Computed properties of Hf3Ga5 (Pmmm)

This crystal was derived from Ti3Ga5 (Pmmm) by replacing Ti by Hf.

Structure relaxed by r2SCAN in the program VASP. Also run on that structure: the hybrid HSE06 (VASP). Relaxed separately: the machine-learned potential SevenNet-l3i5.

Computing times, on virtual CPUs of a shared Intel Xeon server
Method | k-points | One run
r2SCAN (VASP) | 10×10×5 | not given
r2SCAN (GPAW) | 10×10×5 | 3.4 min on 8 CPUs
MVS (VASP) | 10×10×5 | not given
HSE06 (VASP) | 8×8×4 | not given
SevenNet-l3i5 | n/a | under 1 s on 1 CPU
One run is the wall time to compute the 8-atom cell from scratch, at fixed geometry with those k-points, plus any analysis of its bands, orbitals and charges, which differs between methods. HSE06 (VASP) takes its exact exchange from every second k-point along each axis.

HSE06 tends to make a metal's bands too wide and its moments too large, so a GGA is often nearer to measurement. The density of states is a broadened average over interpolated bands, and can be 20% or more from the value at the Fermi level itself.

Property | Method and value
Formation energy (eV/atom) | r2SCAN gives −0.473, SevenNet-l3i5 gives −0.432
Volume per atom (Å³) | r2SCAN gives 17.47, SevenNet-l3i5 gives 17.95
Bulk modulus (GPa) | SevenNet-l3i5 gives 106
Density of states at E_F (states/eV per atom) | r2SCAN gives 0.44, HSE06 gives 0.34

It has no band gap in r2SCAN. It has none in HSE06 either.

At 0 K, SevenNet-l3i5 finds it unstable, with imaginary vibration in a supercell of 32 atoms (down to 32i cm⁻¹).

The crystal is orthorhombic (Pmmm). Its primitive cell in JSON:
{"lattice_angstrom": [[3.9345, 0.0, 0.0], [0.0, 4.1304, 0.0], [0.0, 0.0, 8.6003]], "species": ["Hf", "Hf", "Hf", "Ga", "Ga", "Ga", "Ga", "Ga"], "fractional": [[0.0, 0.0, 0.0], [0.5, 0.0, 0.276], [0.5, 0.0, 0.724], [0.0, 0.0, 0.5], [0.5, 0.5, 0.0], [0.5, 0.5, 0.5], [0.0, 0.5, 0.2328], [0.0, 0.5, 0.7672]]}